Relaxed structures: Si4H

The hydrogen that caps both faces of a (0001) film of Si was replaced by F, Cl or Br. The film has 10 atoms in its cell. They relaxed, at the in-plane lattice that an earlier step gave it.

A sheet of Si4H, relaxed in PBEsol (GPAW):
10
Lattice="3.8271 0 0 -1.9136 3.3144 0 0 0 26.2147" pbc="T T F"
H 0 2.21 6.479
Si 0 2.21 7.988
Si 1.914 1.105 8.759
Si 1.914 1.105 11.125
Si 0 2.21 11.924
Si 0 2.21 14.29
Si 1.914 1.105 15.09
Si 1.914 1.105 17.456
Si 0 2.21 18.226
H 0 2.21 19.735

A sheet of Si4H, with F for the outermost H, relaxed in PBEsol (GPAW):
10
Lattice="3.8271 0 0 -1.9136 3.3144 0 0 0 26.5193" pbc="T T F"
F 0 2.21 6.522
Si 0 2.21 8.148
Si 1.914 1.105 8.912
Si 1.914 1.105 11.279
Si 0 2.21 12.076
Si 0 2.21 14.443
Si 1.914 1.105 15.24
Si 1.914 1.105 17.607
Si 0 2.21 18.371
F 0 2.21 19.998

A sheet of Si4H, with Cl for the outermost H, relaxed in PBEsol (GPAW):
10
Lattice="3.8271 0 0 -1.9136 3.3144 0 0 0 27.4193" pbc="T T F"
Cl 0 2.21 6.512
Si 0 2.21 8.581
Si 1.914 1.105 9.359
Si 1.914 1.105 11.728
Si 0 2.21 12.526
Si 0 2.21 14.893
Si 1.914 1.105 15.692
Si 1.914 1.105 18.06
Si 0 2.21 18.838
Cl 0 2.21 20.907

A sheet of Si4H, with Br for the outermost H, relaxed in PBEsol (GPAW):
10
Lattice="3.8271 0 0 -1.9136 3.3144 0 0 0 27.7793" pbc="T T F"
Br 0 2.21 6.53
Si 0 2.21 8.762
Si 1.914 1.105 9.538
Si 1.914 1.105 11.907
Si 0 2.21 12.706
Si 0 2.21 15.073
Si 1.914 1.105 15.872
Si 1.914 1.105 18.241
Si 0 2.21 19.017
Br 0 2.21 21.249
